Relaxed structures: Ag2Zn5Al

Biaxial strain was applied to Ag2Zn5Al in the (010) plane. Positive strain is tensile. Indices refer to the conventional cell of the ordered crystal (Pbam). The atoms and the rest of the lattice relaxed, so that the only stress is the imposed one.

Ag2Zn5Al (Pbam), relaxed in r2SCAN (VASP):
{"group": "Pbam", "cell": {"a": 5.654, "b": 10.898, "c": 3.933}, "sites": [["Ag", "4g", 0.2496, 0.8755, 0], ["Al", "2d", 0, 0.5, 0.5], ["Zn", "2b", 0, 0, 0.5], ["Zn", "4g", 0.2489, 0.1266, 0], ["Zn", "4h", 0.0002, 0.2498, 0.5]]}

Ag2Zn5Al (Pbam), relaxed in PBEsol (VASP):
{"group": "Pbam", "cell": {"a": 5.621, "b": 10.857, "c": 3.909}, "sites": [["Ag", "4g", 0.2496, 0.3756, 0], ["Al", "2d", 0, 0.5, 0.5], ["Zn", "2b", 0, 0, 0.5], ["Zn", "4g", 0.2482, 0.127, 0], ["Zn", "4h", 0.0002, 0.249, 0.5]]}

Ag2Zn5Al (Pbam), +1% biaxial strain in the (010) plane, relaxed in r2SCAN (VASP):
{"group": "Pbam", "cell": {"a": 5.712, "b": 10.78, "c": 3.971}, "sites": [["Ag", "4g", 0.249, 0.375, 0], ["Al", "2d", 0, 0.5, 0.5], ["Zn", "2b", 0, 0, 0.5], ["Zn", "4g", 0.2464, 0.1258, 0], ["Zn", "4h", 0.0004, 0.7504, 0.5]]}

Ag2Zn5Al (Pbam), +1% biaxial strain in the (010) plane, relaxed in PBEsol (VASP):
{"group": "Pbam", "cell": {"a": 5.68, "b": 10.732, "c": 3.947}, "sites": [["Ag", "4g", 0.249, 0.3755, 0], ["Al", "2d", 0, 0.5, 0.5], ["Zn", "2b", 0, 0, 0.5], ["Zn", "4g", 0.247, 0.1266, 0], ["Zn", "4h", 0.0001, 0.7513, 0.5]]}

Ag2Zn5Al (Pbam), +2% biaxial strain in the (010) plane, relaxed in r2SCAN (VASP):
{"group": "Pbam", "cell": {"a": 5.769, "b": 10.705, "c": 4.011}, "sites": [["Ag", "4g", 0.2491, 0.375, 0], ["Al", "2d", 0, 0.5, 0.5], ["Zn", "2b", 0, 0, 0.5], ["Zn", "4g", 0.2463, 0.1256, 0], ["Zn", "4h", 0.0003, 0.7506, 0.5]]}

Ag2Zn5Al (Pbam), +2% biaxial strain in the (010) plane, relaxed in PBEsol (VASP):
{"group": "Pbam", "cell": {"a": 5.736, "b": 10.652, "c": 3.986}, "sites": [["Ag", "4g", 0.2481, 0.3753, 0], ["Al", "2d", 0, 0.5, 0.5], ["Zn", "2b", 0, 0, 0.5], ["Zn", "4g", 0.2454, 0.1262, 0], ["Zn", "4h", 0.0012, 0.7513, 0.5]]}

Ag2Zn5Al (Pbam), +3% biaxial strain in the (010) plane, relaxed in r2SCAN (VASP):
{"group": "Pbam", "cell": {"a": 5.825, "b": 10.653, "c": 4.05}, "sites": [["Ag", "4g", 0.2494, 0.3751, 0], ["Al", "2d", 0, 0.5, 0.5], ["Zn", "2b", 0, 0, 0.5], ["Zn", "4g", 0.2471, 0.1256, 0], ["Zn", "4h", 0.0002, 0.7509, 0.5]]}

Ag2Zn5Al (Pbam), +3% biaxial strain in the (010) plane, relaxed in PBEsol (VASP):
{"group": "Pbam", "cell": {"a": 5.792, "b": 10.594, "c": 4.026}, "sites": [["Ag", "4g", 0.247, 0.3752, 0], ["Al", "2d", 0, 0.5, 0.5], ["Zn", "2b", 0, 0, 0.5], ["Zn", "4g", 0.2437, 0.1259, 0], ["Zn", "4h", 0.0025, 0.7516, 0.5]]}

Ag2Zn5Al (Pbam), +3% biaxial strain in the (010) plane, other dimensions held, relaxed in r2SCAN (VASP):
{"group": "Pbam", "cell": {"a": 5.825, "b": 10.896, "c": 4.05}, "sites": [["Ag", "4g", 0.2485, 0.8755, 0], ["Al", "2d", 0, 0.5, 0.5], ["Zn", "2b", 0, 0, 0.5], ["Zn", "4g", 0.2494, 0.1264, 0], ["Zn", "4h", 0.0012, 0.2495, 0.5]]}

Ag2Zn5Al (Pbam), +3% biaxial strain in the (010) plane, other dimensions held, relaxed in PBEsol (VASP):
{"group": "Pbam", "cell": {"a": 5.792, "b": 10.855, "c": 4.026}, "sites": [["Ag", "4g", 0.2488, 0.3757, 0], ["Al", "2d", 0, 0.5, 0.5], ["Zn", "2b", 0, 0, 0.5], ["Zn", "4g", 0.2461, 0.1268, 0], ["Zn", "4h", 0.0008, 0.7513, 0.5]]}
